Relaxed structures: CrH3

In CrH3, every H atom was replaced by O, F, Cl or I. Each began in the structure of CrH3, and the atoms and the lattice relaxed within its symmetry.

CrH3 (Pm-3m), spin-polarized, relaxed in PBEsol (Quantum ESPRESSO):
{"group": "Pm-3m", "cell": {"a": 2.708}, "sites": [["Cr", "1a", 0, 0, 0], ["H", "3c", 0, 0.5, 0.5]]}

CrH3 (Pm-3m), spin-polarized, relaxed in r2SCAN-L (VASP):
{"group": "Pm-3m", "cell": {"a": 2.753}, "sites": [["Cr", "1a", 0, 0, 0], ["H", "3c", 0, 0.5, 0.5]]}

CrO3 (Pm-3m), spin-polarized, not the ground state, unstable to distortion according to a learned potential, relaxed in PBEsol (Quantum ESPRESSO):
{"group": "Pm-3m", "cell": {"a": 3.17}, "sites": [["Cr", "1a", 0, 0, 0], ["O", "3c", 0, 0.5, 0.5]]}

CrO3 (Pm-3m), spin-polarized, not the ground state, unstable to distortion according to a learned potential, relaxed in r2SCAN (GPAW) (doubtful):
{"group": "Pm-3m", "cell": {"a": 3.253}, "sites": [["Cr", "1a", 0, 0, 0], ["O", "3c", 0, 0.5, 0.5]]}

CrO3 (Pm-3m), spin-polarized, not the ground state, unstable to distortion according to a learned potential, relaxed in r2SCAN-L (VASP):
{"group": "Pm-3m", "cell": {"a": 3.201}, "sites": [["Cr", "1a", 0, 0, 0], ["O", "3c", 0, 0.5, 0.5]]}

CrF3 (Pm-3m), spin-polarized, unstable to distortion according to a learned potential, relaxed in PBEsol (Quantum ESPRESSO):
{"group": "Pm-3m", "cell": {"a": 3.269}, "sites": [["Cr", "1a", 0, 0, 0], ["F", "3c", 0, 0.5, 0.5]]}

CrF3 (Pm-3m), spin-polarized, unstable to distortion according to a learned potential, relaxed in r2SCAN (GPAW):
{"group": "Pm-3m", "cell": {"a": 3.266}, "sites": [["Cr", "1a", 0, 0, 0], ["F", "3c", 0, 0.5, 0.5]]}

CrF3 (Pm-3m), spin-polarized, unstable to distortion according to a learned potential, relaxed in r2SCAN-L (VASP):
{"group": "Pm-3m", "cell": {"a": 3.282}, "sites": [["Cr", "1a", 0, 0, 0], ["F", "3c", 0, 0.5, 0.5]]}

CrCl3 (Pm-3m), spin-polarized, unstable to distortion according to a learned potential, relaxed in PBEsol (Quantum ESPRESSO):
{"group": "Pm-3m", "cell": {"a": 4.222}, "sites": [["Cl", "3c", 0, 0.5, 0.5], ["Cr", "1a", 0, 0, 0]]}

CrCl3 (Pm-3m), spin-polarized, unstable to distortion according to a learned potential, relaxed in r2SCAN (GPAW):
{"group": "Pm-3m", "cell": {"a": 4.327}, "sites": [["Cl", "3c", 0, 0.5, 0.5], ["Cr", "1a", 0, 0, 0]]}

CrCl3 (Pm-3m), spin-polarized, unstable to distortion according to a learned potential, relaxed in r2SCAN-L (VASP):
{"group": "Pm-3m", "cell": {"a": 4.308}, "sites": [["Cl", "3c", 0, 0.5, 0.5], ["Cr", "1a", 0, 0, 0]]}

CrI3 (Pm-3m), spin-polarized, unstable to distortion according to a learned potential, relaxed in PBEsol (Quantum ESPRESSO):
{"group": "Pm-3m", "cell": {"a": 4.974}, "sites": [["Cr", "1a", 0, 0, 0], ["I", "3c", 0, 0.5, 0.5]]}

CrI3 (Pm-3m), spin-polarized, unstable to distortion according to a learned potential, relaxed in r2SCAN (GPAW):
{"group": "Pm-3m", "cell": {"a": 5.187}, "sites": [["Cr", "1a", 0, 0, 0], ["I", "3c", 0, 0.5, 0.5]]}
